Relaxed structures: LaLi2GaO4

In LaLi2GaO4 at 10 GPa, every Ga atom was replaced by Sc or In. Each began in the structure of LaLi2GaO4, and the atoms and the lattice relaxed at 10 GPa within its symmetry.

LaLi2ScO4 (C2/m), at 10 GPa, relaxed in PBEsol (VASP):
{"group": "C2/m", "cell": {"a": 9.313, "b": 3.163, "c": 5.97, "beta": 98.97}, "sites": [["La", "2c", 0, 0, 0.5], ["Li", "4i", 0.2359, 0, 0.1863], ["O", "4i", 0.1197, 0, 0.8844], ["O", "4i", 0.1284, 0.5, 0.3168], ["Sc", "2b", 0, 0.5, 0]]}
